Relaxed structures: SrZn2Al2

In SrZn2Al2, a fraction x of the Zn atoms was replaced by Hg. Every composition used one cell of 10 atoms with 4 of these sites, and the atoms and the lattice relaxed.

SrZn2Al2 (Fmmm), relaxed in r2SCAN (our DFT code):
{"group": "Fmmm", "cell": {"a": 6.017, "b": 6.024, "c": 11.229}, "sites": [["Al", "8f", 0.25, 0.25, 0.25], ["Sr", "4a", 0, 0, 0], ["Zn", "8i", 0, 0, 0.3864]]}

SrZn2Al2 (Fmmm), relaxed in PBEsol (our DFT code):
{"group": "Fmmm", "cell": {"a": 5.976, "b": 5.982, "c": 11.146}, "sites": [["Al", "8f", 0.25, 0.25, 0.25], ["Sr", "4a", 0, 0, 0], ["Zn", "8i", 0, 0, 0.3874]]}

SrZn2Al2 (Fmmm), relaxed in AM05 (VASP):
{"group": "Fmmm", "cell": {"a": 5.981, "b": 5.986, "c": 11.164}, "sites": [["Al", "8f", 0.25, 0.25, 0.25], ["Sr", "4a", 0, 0, 0], ["Zn", "8i", 0, 0, 0.3875]]}

SrZn2Al2 (Fmmm), relaxed in HSE06 (our DFT code):
{"group": "Fmmm", "cell": {"a": 6.056, "b": 6.062, "c": 11.363}, "sites": [["Al", "8f", 0.25, 0.25, 0.25], ["Sr", "4a", 0, 0, 0], ["Zn", "8i", 0, 0, 0.3869]]}

SrZn2Al2 (Fmmm), relaxed in BLYP (SIESTA):
{"group": "Fmmm", "cell": {"a": 6.176, "b": 6.185, "c": 11.512}, "sites": [["Al", "8f", 0.25, 0.25, 0.25], ["Sr", "4a", 0, 0, 0], ["Zn", "8i", 0, 0, 0.3875]]}

Sr2Zn3HgAl4 (Amm2), relaxed in PBEsol (our DFT code):
{"group": "Amm2", "cell": {"a": 6.059, "b": 6.035, "c": 11.31}, "sites": [["Al", "8f", 0.2644, 0.2413, 0.2528], ["Hg", "2a", 0, 0, 0.6157], ["Sr", "2a", 0, 0, 0.9966], ["Sr", "2b", 0.5, 0, 0.4999], ["Zn", "2a", 0, 0, 0.3795], ["Zn", "2b", 0.5, 0, 0.1084], ["Zn", "2b", 0.5, 0, 0.8886]]}

Sr2Zn3HgAl4 (Amm2), relaxed in HSE06 (our DFT code):
{"group": "Amm2", "cell": {"a": 6.149, "b": 6.119, "c": 11.478}, "sites": [["Al", "8f", 0.2683, 0.2388, 0.2521], ["Hg", "2a", 0, 0, 0.62], ["Sr", "2a", 0, 0, 0.997], ["Sr", "2b", 0.5, 0, 0.5007], ["Zn", "2a", 0, 0, 0.3792], ["Zn", "2b", 0.5, 0, 0.1069], ["Zn", "2b", 0.5, 0, 0.8876]]}

SrZnHgAl2 (Cmcm), relaxed in PBEsol (our DFT code):
{"group": "Cmcm", "cell": {"a": 6.127, "b": 11.491, "c": 6.076}, "sites": [["Al", "8e", 0.232, 0, 0], ["Hg", "4c", 0, 0.3646, 0.25], ["Sr", "4c", 0, 0.2523, 0.75], ["Zn", "4c", 0, 0.1349, 0.25]]}

SrZnHgAl2 (Cmcm), relaxed in AM05 (VASP):
{"group": "Cmcm", "cell": {"a": 6.135, "b": 11.516, "c": 6.078}, "sites": [["Al", "8e", 0.2313, 0, 0], ["Hg", "4c", 0, 0.3651, 0.25], ["Sr", "4c", 0, 0.2522, 0.75], ["Zn", "4c", 0, 0.1353, 0.25]]}

SrZnHgAl2 (Cmcm), relaxed in MS-B86bl (VASP):
{"group": "Cmcm", "cell": {"a": 6.198, "b": 11.632, "c": 6.152}, "sites": [["Al", "8e", 0.2324, 0, 0], ["Hg", "4c", 0, 0.3661, 0.25], ["Sr", "4c", 0, 0.2524, 0.75], ["Zn", "4c", 0, 0.1337, 0.25]]}

SrZnHgAl2 (Cmcm), relaxed in HSE06 (our DFT code):
{"group": "Cmcm", "cell": {"a": 6.217, "b": 11.628, "c": 6.143}, "sites": [["Al", "8e", 0.2289, 0, 0], ["Hg", "4c", 0, 0.3676, 0.25], ["Sr", "4c", 0, 0.2525, 0.75], ["Zn", "4c", 0, 0.1368, 0.25]]}

SrZnHgAl2 (Cmcm), relaxed in BLYP (SIESTA):
{"group": "Cmcm", "cell": {"a": 6.372, "b": 11.772, "c": 6.29}, "sites": [["Al", "8e", 0.2277, 0, 0], ["Hg", "4c", 0, 0.3672, 0.25], ["Sr", "4c", 0, 0.2537, 0.75], ["Zn", "4c", 0, 0.1357, 0.25]]}

Sr2ZnHg3Al4 (Amm2), relaxed in PBEsol (our DFT code):
{"group": "Amm2", "cell": {"a": 6.163, "b": 6.115, "c": 11.764}, "sites": [["Al", "8f", 0.2313, 0.2393, 0.2537], ["Hg", "2a", 0, 0, 0.609], ["Hg", "2b", 0.5, 0, 0.119], ["Hg", "2b", 0.5, 0, 0.8738], ["Sr", "2a", 0, 0, 0.9973], ["Sr", "2b", 0.5, 0, 0.4979], ["Zn", "2a", 0, 0, 0.388]]}

Sr2ZnHg3Al4 (Amm2), relaxed in HSE06 (our DFT code):
{"group": "Amm2", "cell": {"a": 6.246, "b": 6.195, "c": 11.876}, "sites": [["Al", "8f", 0.2272, 0.2367, 0.2538], ["Hg", "2a", 0, 0, 0.6106], ["Hg", "2b", 0.5, 0, 0.1199], ["Hg", "2b", 0.5, 0, 0.8691], ["Sr", "2a", 0, 0, 0.9974], ["Sr", "2b", 0.5, 0, 0.4974], ["Zn", "2a", 0, 0, 0.3903]]}

SrHg2Al2 (Fmmm), relaxed in r2SCAN (our DFT code):
{"group": "Fmmm", "cell": {"a": 6.199, "b": 6.208, "c": 12.148}, "sites": [["Al", "8f", 0.25, 0.25, 0.25], ["Hg", "8i", 0, 0, 0.3821], ["Sr", "4a", 0, 0, 0]]}

SrHg2Al2 (Fmmm), relaxed in PBEsol (our DFT code):
{"group": "Fmmm", "cell": {"a": 6.159, "b": 6.167, "c": 12.066}, "sites": [["Al", "8f", 0.25, 0.25, 0.25], ["Hg", "8i", 0, 0, 0.383], ["Sr", "4a", 0, 0, 0]]}

SrHg2Al2 (Fmmm), relaxed in AM05 (VASP):
{"group": "Fmmm", "cell": {"a": 6.164, "b": 6.171, "c": 12.109}, "sites": [["Al", "8f", 0.25, 0.25, 0.25], ["Hg", "8i", 0, 0, 0.3829], ["Sr", "4a", 0, 0, 0]]}

SrHg2Al2 (Fmmm), relaxed in MS-B86bl (VASP):
{"group": "Fmmm", "cell": {"a": 6.236, "b": 6.245, "c": 12.157}, "sites": [["Al", "8f", 0.25, 0.25, 0.25], ["Hg", "8i", 0, 0, 0.3814], ["Sr", "4a", 0, 0, 0]]}

SrHg2Al2 (Fmmm), relaxed in HSE06 (our DFT code):
{"group": "Fmmm", "cell": {"a": 6.21, "b": 6.218, "c": 12.217}, "sites": [["Al", "8f", 0.25, 0.25, 0.25], ["Hg", "8i", 0, 0, 0.3829], ["Sr", "4a", 0, 0, 0]]}
